Magnetic moments of CoMnFeSn2 (Pbcm)

The starting structure is that of Fe2HfSi2 (Pbcm), with Hf replaced by Mn, Si replaced by Sn, and the Fe on one of its sites replaced by Co.

Method
VASP relaxed the atoms and the lattice in PBE, with PBE PAW potentials (Mn_pv, Fe_pv, Co, Sn_d), a 520 eV cutoff, Gaussian smearing of 0.1 eV and 3×4×5 k-points along the computed cell's own vectors. The spins are collinear and spin–orbit coupling is left out, so no moment has an orbital part. An atom's moment is the part within a sphere round it, so the atoms' moments needn't add up to the cell's. In a test, such moments on V to Ni lay typically 0.2 to 0.4 μB from measured ordered moments. In a test, a search of spin orders like the one below ended with antiparallel spins for three in four known antiferromagnets, and with parallel ones for seven in eight ferromagnets.

Computing times, on virtual CPUs of a shared server
Method | k-points | Work | Runs | Total CPU time
PBE (VASP) | 3×4×5 | 1 cell of 20 atoms, relaxed | 9 | 10 h
A total includes any relaxation, mostly from another method's geometry, and further runs for band edges, spin states, other properties or references, whose cells and meshes can differ.

The atoms moved far, or the cell changed much in shape, as it relaxed. So its bonds may not be those of the starting structure. The PBE formation energy is against the pure elements, each relaxed by the same method, and has no fitted corrections. In a test on known compounds, such values lay typically 0.05 eV per atom from measured enthalpies, and over 0.18 in one case of ten.

Structure
The crystal is orthorhombic (Pbcm). Its 20-atom cell in fractional coordinates:
a, b, c = 8.98, 6.536, 5.585 Å; α, β, γ = 90°, 90°, 90°
Mn 0.7677 0.9159 0.75
Mn 0.2323 0.0841 0.25
Mn 0.2323 0.4159 0.75
Mn 0.7677 0.5841 0.25
Fe 0.3236 0.75 0
Fe 0.6764 0.25 0.5
Fe 0.6764 0.25 0
Fe 0.3236 0.75 0.5
Co 0.831 0.5287 0.75
Co 0.169 0.4713 0.25
Co 0.169 0.0287 0.75
Co 0.831 0.9713 0.25
Sn 0.5533 0.5774 0.75
Sn 0.4467 0.4226 0.25
Sn 0.4467 0.0774 0.75
Sn 0.5533 0.9226 0.25
Sn 0.0255 0.75 0
Sn 0.9745 0.25 0.5
Sn 0.9745 0.25 0
Sn 0.0255 0.75 0.5

Spin moments in μB, in the same order of atoms:
PBE: 3.65 −3.65 −3.65 3.65 −2.27 2.27 2.27 −2.27 0.53 −0.53 −0.53 0.53 0.00 0.00 0.00 0.00 −0.02 0.02 0.02 −0.02

Results
Net spin moment of the 20-atom cell: PBE gives 0.00 μB
Formation energy: PBE gives 0.181 eV/atom
Volume: PBE gives 16.39 Å³ per atom

In PBE the state given has antiparallel spins that cancel, and no gap or one of under 0.1 eV. Its spins started with sizes of 4 μB on Mn, 3 μB on Fe and 2.5 μB on Co. The crystal was first relaxed from a start with parallel spins, and two other patterns of signs were then tried at that geometry. The lower lay 2 meV per atom of Co, Fe or Mn below the first state, so it was relaxed in its turn and is the one given. The first had parallel spins, with a net moment of 27.22 μB for this cell. So small a difference leaves the true order open. The relaxation kept the symmetry of the atoms and their starting spins. Any distortions of under 0.02 Å were then averaged out.

As the formation energy is positive, the crystal is unstable against its elements in this method.